Relaxed structures: In6AlPAs6

In In6AlPAs6, one As atom in 12 (site 3 of 3) was replaced by Si or S. All runs used one cell of 28 atoms, in which the atoms and the lattice relaxed.

In6AlPAs6 (Imm2), relaxed in r2SCAN (our DFT code):
{"group": "Imm2", "cell": {"a": 4.247, "b": 29.844, "c": 6.004}, "sites": [["Al", "2a", 0, 0, 0.2585], ["As", "4d", 0, 0.0654, 0.0077], ["As", "4d", 0, 0.2132, 0.0049], ["As", "4d", 0, 0.3598, 0.0055], ["In", "4d", 0, 0.1397, 0.2483], ["In", "4d", 0, 0.2864, 0.2496], ["In", "4d", 0, 0.4339, 0.2458], ["P", "2b", 0, 0.5, 0.9679]]}

In6AlPAs6 (Imm2), relaxed in vdW-DF3-opt2 (Quantum ESPRESSO):
{"group": "Imm2", "cell": {"a": 4.249, "b": 29.872, "c": 6.016}, "sites": [["Al", "2a", 0, 0, 0.259], ["As", "4d", 0, 0.0655, 0.0075], ["As", "4d", 0, 0.2132, 0.0051], ["As", "4d", 0, 0.3598, 0.0055], ["In", "4d", 0, 0.1397, 0.248], ["In", "4d", 0, 0.2865, 0.2492], ["In", "4d", 0, 0.4338, 0.2461], ["P", "2b", 0, 0.5, 0.9684]]}

In6AlPAs6 (Imm2), relaxed in r2SCAN+D4 (our DFT code):
{"group": "Imm2", "cell": {"a": 4.232, "b": 29.746, "c": 5.983}, "sites": [["Al", "2a", 0, 0, 0.2588], ["As", "4d", 0, 0.0654, 0.0078], ["As", "4d", 0, 0.2132, 0.005], ["As", "4d", 0, 0.3598, 0.0056], ["In", "4d", 0, 0.1397, 0.2482], ["In", "4d", 0, 0.2864, 0.2495], ["In", "4d", 0, 0.4339, 0.2458], ["P", "2b", 0, 0.5, 0.9677]]}

In6AlPAs6 (Imm2), relaxed in r2SCANh (our DFT code):
{"group": "Imm2", "cell": {"a": 4.234, "b": 29.77, "c": 5.991}, "sites": [["Al", "2b", 0, 0.5, 0.2584], ["As", "4d", 0, 0.1403, 0.0055], ["As", "4d", 0, 0.2868, 0.0048], ["As", "4d", 0, 0.4345, 0.0078], ["In", "4d", 0, 0.0662, 0.2457], ["In", "4d", 0, 0.2136, 0.2494], ["In", "4d", 0, 0.3602, 0.2481], ["P", "2a", 0, 0, 0.9689]]}

In6AlPAs6 (Imm2), relaxed in HSE06 (our DFT code):
{"group": "Imm2", "cell": {"a": 4.245, "b": 29.845, "c": 6.006}, "sites": [["Al", "2b", 0, 0.5, 0.2586], ["As", "4d", 0, 0.1403, 0.0054], ["As", "4d", 0, 0.2868, 0.0047], ["As", "4d", 0, 0.4345, 0.0076], ["In", "4d", 0, 0.0662, 0.2456], ["In", "4d", 0, 0.2136, 0.2495], ["In", "4d", 0, 0.3602, 0.2482], ["P", "2a", 0, 0, 0.969]]}

Si substituting for As (site 3 of 3) in In6AlPAs6 (Imm2), 1 in 12, spin-polarized, relaxed in r2SCAN (our DFT code):
28
Lattice="4.2495 0.0005 -5.9706 4.2515 -0.0003 5.9719 -2.126 -14.96 -2.9848" pbc="T T T"
As 4.226 -10.753 -5.936
As 4.227 -6.386 -5.94
As 4.25 -1.966 -5.919
In -0.001 -12.973 -4.505
In 4.25 -12.967 -4.504
In 4.284 -8.57 -4.453
In 4.251 -4.191 -4.488
Al 4.25 -0.006 -4.424
As 2.124 -8.582 -2.962
Si 6.374 -8.584 -2.963
As 2.125 -12.989 -2.931
As 6.375 -13.012 -2.929
As 2.124 -4.21 -2.944
As 6.375 -4.188 -2.936
In 6.375 -10.738 -1.574
In 6.376 -6.439 -1.564
In 2.125 -10.766 -1.48
In 2.125 -6.406 -1.473
In 2.125 -1.986 -1.519
In 6.377 -1.968 -1.516
Al 2.125 -14.952 -1.44
P 0 -14.952 -0.187
As 4.273 -10.756 0.036
As 4.272 -6.383 0.033
As 4.25 -1.955 0.052
In 4.217 -8.57 1.519
In 4.25 -4.184 1.482
P 6.376 -0.002 2.8

Si substituting for As (site 3 of 3) in In6AlPAs6 (Imm2), 1 in 12, spin-polarized, relaxed in PBEsol (our DFT code):
28
Lattice="4.2342 0.0001 -5.9422 4.2424 0 5.9479 -2.1212 -14.9011 -2.9738" pbc="T T T"
As 4.207 -10.712 -5.911
As 4.208 -6.362 -5.913
As 4.235 -1.96 -5.893
In -0.003 -12.923 -4.487
In 4.237 -12.917 -4.482
In 4.238 -4.175 -4.466
In 4.274 -8.538 -4.434
Al 4.237 -0.007 -4.394
As 2.117 -8.548 -2.952
As 6.355 -12.96 -2.917
As 2.116 -12.935 -2.921
Si 6.351 -8.55 -2.947
As 2.116 -4.194 -2.931
As 6.354 -4.171 -2.919
In 6.358 -10.697 -1.566
In 6.359 -6.414 -1.555
In 2.118 -10.722 -1.473
In 2.118 -6.382 -1.465
In 2.119 -1.977 -1.512
In 6.359 -1.957 -1.504
Al 2.12 -14.892 -1.426
P 0.001 -14.892 -0.184
As 4.262 -10.713 0.035
As 4.261 -6.36 0.034
As 4.237 -1.949 0.051
In 4.203 -8.538 1.514
In 4.238 -4.168 1.478
P 6.36 -0.002 2.793

Si substituting for As (site 3 of 3) in In6AlPAs6 (Imm2), 1 in 12, spin-polarized, relaxed in r2SCAN+D4 (our DFT code):
28
Lattice="4.2352 0.0004 -5.9487 4.2371 -0.0003 5.95 -2.1187 -14.9118 -2.974" pbc="T T T"
As 4.211 -10.719 -5.915
As 4.212 -6.365 -5.918
As 4.236 -1.959 -5.897
In -0.001 -12.932 -4.488
In 4.236 -12.925 -4.487
In 4.236 -4.176 -4.472
In 4.27 -8.543 -4.438
Al 4.236 -0.007 -4.405
As 2.118 -8.555 -2.951
Si 6.353 -8.557 -2.952
As 6.353 -12.972 -2.919
As 2.117 -12.949 -2.92
As 2.117 -4.196 -2.932
As 6.353 -4.173 -2.924
In 6.354 -10.705 -1.571
In 6.354 -6.418 -1.561
In 2.118 -10.732 -1.476
In 2.118 -6.386 -1.468
In 2.118 -1.979 -1.513
In 6.355 -1.96 -1.509
Al 2.118 -14.904 -1.432
P 0 -14.904 -0.187
As 4.259 -10.722 0.036
As 4.259 -6.362 0.033
As 4.235 -1.948 0.052
In 4.203 -8.543 1.511
In 4.236 -4.169 1.476
P 6.355 -0.002 2.789

S substituting for As (site 3 of 3) in In6AlPAs6 (Imm2), 1 in 12, relaxed in r2SCAN (our DFT code):
28
Lattice="4.2523 0.0023 -6.0162 4.2361 -0.0021 6.0048 -2.1185 -14.9973 -2.9969" pbc="T T T"
Al 2.13 -14.988 -7.473
As 4.272 -10.779 -5.961
As 4.27 -6.403 -5.968
As 4.249 -1.945 -5.982
In 4.24 -13.033 -4.552
In 0.01 -13.022 -4.537
In 4.231 -8.59 -4.507
In 4.238 -4.166 -4.542
As 2.13 -13.051 -2.961
As 6.368 -13.022 -2.976
S 6.369 -8.609 -2.95
As 2.131 -4.191 -2.974
As 6.368 -4.229 -2.996
As 2.131 -8.606 -2.933
In 6.365 -1.991 -1.559
In 2.121 -10.836 -1.523
In 6.367 -10.824 -1.491
In 2.12 -6.379 -1.517
In 6.368 -6.391 -1.49
In 2.124 -1.967 -1.536
P 4.249 -14.992 -0.203
As 4.229 -10.775 0.049
As 4.231 -6.41 0.04
As 4.251 -1.965 0.034
In 4.256 -8.591 1.511
In 4.249 -4.18 1.48
Al 4.244 -0.011 1.541
P 2.118 -0.007 2.794

S substituting for As (site 3 of 3) in In6AlPAs6 (Imm2), 1 in 12, relaxed in PBEsol (our DFT code):
28
Lattice="4.239 0.0014 -5.9916 4.2237 -0.0013 5.9808 -2.112 -14.9342 -2.9871" pbc="T T T"
Al 2.123 -14.92 -7.435
As 4.235 -1.935 -5.96
As 4.261 -10.738 -5.94
As 4.259 -6.375 -5.945
In 0.01 -12.969 -4.519
In 4.227 -12.983 -4.535
In 4.22 -8.555 -4.49
In 4.224 -4.146 -4.525
As 2.124 -12.999 -2.953
As 6.348 -12.958 -2.966
As 2.124 -4.168 -2.964
As 6.348 -4.217 -2.986
As 2.124 -8.569 -2.921
S 6.35 -8.572 -2.947
In 6.346 -1.987 -1.553
In 2.115 -10.794 -1.522
In 6.349 -10.768 -1.487
In 6.349 -6.375 -1.485
In 2.114 -6.349 -1.515
In 2.117 -1.954 -1.527
P 4.236 -14.927 -0.201
As 4.214 -10.732 0.045
As 4.216 -6.383 0.038
As 4.238 -1.958 0.032
In 4.242 -8.556 1.504
In 4.237 -4.163 1.473
Al 4.231 -0.013 1.547
P 2.111 -0.01 2.786

S substituting for As (site 3 of 3) in In6AlPAs6 (Imm2), 1 in 12, relaxed in vdW-DF3-opt2 (Quantum ESPRESSO):
28
Lattice="4.2574 0.0015 -6.0213 4.2407 -0.0013 6.0096 -2.1208 -15.0047 -3.0012" pbc="T T T"
Al 2.133 -14.994 -7.478
As 4.28 -10.787 -5.969
As 4.278 -6.403 -5.974
As 4.254 -1.948 -5.988
In 4.245 -13.038 -4.555
In 0.01 -13.026 -4.54
In 4.235 -8.594 -4.516
In 4.243 -4.167 -4.545
As 2.132 -13.058 -2.968
As 6.375 -13.023 -2.981
S 6.377 -8.613 -2.958
As 2.133 -4.191 -2.979
As 6.375 -4.235 -3
As 2.134 -8.609 -2.936
In 6.372 -1.999 -1.557
In 2.124 -10.843 -1.53
In 6.375 -10.827 -1.492
In 2.123 -6.38 -1.523
In 6.376 -6.397 -1.489
In 2.126 -1.971 -1.533
P 4.254 -14.999 -0.203
As 4.231 -10.782 0.045
As 4.233 -6.41 0.038
As 4.256 -1.969 0.032
In 4.262 -8.594 1.507
In 4.253 -4.182 1.481
Al 4.248 -0.012 1.546
P 2.12 -0.009 2.8

S substituting for As (site 3 of 3) in In6AlPAs6 (Imm2), 1 in 12, relaxed in r2SCAN+D4 (our DFT code):
28
Lattice="4.2373 0.0026 -5.9944 4.2213 -0.0024 5.9831 -2.1112 -14.9483 -2.9853" pbc="T T T"
Al 2.123 -14.938 -7.444
As 4.233 -1.936 -5.961
As 4.257 -10.744 -5.938
As 4.254 -6.382 -5.945
In 0.01 -12.98 -4.52
In 4.225 -12.991 -4.535
In 4.217 -8.561 -4.489
In 4.223 -4.15 -4.528
As 6.345 -12.98 -2.964
As 2.124 -4.176 -2.963
As 6.345 -4.215 -2.986
As 2.122 -13.01 -2.949
As 2.123 -8.578 -2.92
S 6.347 -8.581 -2.937
In 6.343 -1.984 -1.555
In 2.114 -10.802 -1.517
In 6.345 -10.789 -1.486
In 2.113 -6.357 -1.512
In 6.345 -6.372 -1.485
In 2.116 -1.959 -1.53
P 4.234 -14.942 -0.203
As 4.217 -6.39 0.041
As 4.236 -1.958 0.034
As 4.214 -10.74 0.05
In 4.24 -8.562 1.508
In 4.234 -4.166 1.473
Al 4.229 -0.011 1.538
P 2.11 -0.007 2.782
